Relaxed structures: TaNbS4

The Nb and Ta atoms of TaNbS4 were arranged in different patterns on the sites that they share. All patterns used one cell of 24 atoms with 8 of these sites, and the atoms and the lattice relaxed.

TaNbS4 (Pm), relaxed in rev-vdW-DF2 (VASP):
{"group": "Pm", "cell": {"a": 5.761, "b": 3.316, "c": 6.343, "beta": 107.52}, "sites": [["Nb", "1a", 0.9944, 0, 0.9999], ["S", "1a", 0.2482, 0, 0.7437], ["S", "1a", 0.4183, 0, 0.2568], ["S", "1b", 0.7466, 0.5, 0.7384], ["S", "1b", 0.9201, 0.5, 0.2623], ["Ta", "1b", 0.506, 0.5, 0.9996]]}

TaNbS4 (Pc), relaxed in r2SCAN+D3(BJ) (VASP):
{"group": "Pc", "cell": {"a": 6.372, "b": 6.651, "c": 5.763, "beta": 107.48}, "sites": [["Nb", "2a", 0.0025, 0.3792, 0.4989], ["S", "2a", 0.2565, 0.1228, 0.4202], ["S", "2a", 0.2596, 0.3729, 0.9184], ["S", "2a", 0.7462, 0.3729, 0.7478], ["S", "2a", 0.749, 0.1228, 0.2518], ["Ta", "2a", 0.0023, 0.1294, 0.0025]]}

TaNbS4 (Pc), relaxed in rev-vdW-DF2 (VASP):
{"group": "Pc", "cell": {"a": 6.342, "b": 6.639, "c": 5.751, "beta": 107.47}, "sites": [["Nb", "2a", 0.0024, 0.3766, 0.5008], ["S", "2a", 0.2616, 0.124, 0.42], ["S", "2a", 0.263, 0.374, 0.9207], ["S", "2a", 0.7428, 0.374, 0.7485], ["S", "2a", 0.7441, 0.124, 0.2487], ["Ta", "2a", 0.0022, 0.1266, 0.001]]}

TaNbS4 (P1), relaxed in rev-vdW-DF2 (VASP):
24
Lattice="0.005 -3.8378 -6.0611 -6.6436 5.7428 0.008 6.6317 5.7617 0.0058" pbc="T T T"
S -0.004 -0.005 -4.498
S -4.968 2.863 -4.506
S -1.664 2.874 -4.503
S 1.653 2.874 -4.49
S 4.972 2.873 -4.483
S -3.327 5.733 -4.513
S 0.008 5.747 -4.51
S 3.312 5.757 -4.5
S -1.665 0.953 -1.605
S 1.671 0.962 -1.58
S -3.326 3.836 -1.578
S -0.009 3.835 -1.588
S 3.311 3.831 -1.565
S -1.67 6.716 -1.576
S 1.647 6.716 -1.59
S 0.002 9.588 -1.562
Nb -0.031 0.032 -0.015
Nb -1.656 2.844 -0.011
Ta 1.622 2.878 -0.01
Ta -3.318 5.742 -0.007
Nb 0.011 5.749 -0.008
Nb 3.318 5.785 -0.009
Ta -1.661 8.627 -0.002
Ta 1.669 8.602 -0.004

TaNbS4 (Cm), relaxed in r2SCAN+D3(BJ) (VASP):
{"group": "Cm", "cell": {"a": 11.529, "b": 13.313, "c": 7.187, "beta": 122.31}, "sites": [["Nb", "2a", 0.1192, 0, 0.0026], ["Nb", "2a", 0.1288, 0.5, 0.0022], ["Nb", "4b", 0.3779, 0.3798, 0.0025], ["S", "2a", 0.0436, 0.5, 0.2571], ["S", "2a", 0.0468, 0, 0.2664], ["S", "2a", 0.3713, 0.5, 0.7393], ["S", "2a", 0.3742, 0, 0.7486], ["S", "4b", 0.0436, 0.2492, 0.2597], ["S", "4b", 0.1239, 0.3727, 0.7487], ["S", "4b", 0.1271, 0.1248, 0.7514], ["S", "4b", 0.2932, 0.3728, 0.2569], ["S", "4b", 0.2947, 0.1249, 0.2543], ["S", "4b", 0.3723, 0.2508, 0.7458], ["Ta", "4b", 0.1224, 0.25, 0.0023], ["Ta", "4b", 0.3792, 0.1263, 0.0023]]}

TaNbS4 (Cm), relaxed in rev-vdW-DF2 (VASP):
{"group": "Cm", "cell": {"a": 11.502, "b": 13.278, "c": 7.168, "beta": 122.44}, "sites": [["Nb", "2a", 0.1223, 0, 0.9977], ["Nb", "2a", 0.1266, 0.5, 0.9975], ["Nb", "4b", 0.3741, 0.3771, 0.9976], ["S", "2a", 0.2031, 0.5, 0.7348], ["S", "2a", 0.2049, 0, 0.7393], ["S", "2a", 0.3773, 0, 0.255], ["S", "2a", 0.3785, 0.5, 0.2594], ["S", "4b", 0.1268, 0.375, 0.2558], ["S", "4b", 0.128, 0.1259, 0.2568], ["S", "4b", 0.2042, 0.25, 0.7381], ["S", "4b", 0.3774, 0.25, 0.2563], ["S", "4b", 0.4539, 0.1251, 0.7385], ["S", "4b", 0.4544, 0.3741, 0.7375], ["Ta", "4b", 0.1245, 0.2498, 0.9977], ["Ta", "4b", 0.374, 0.1258, 0.9978]]}
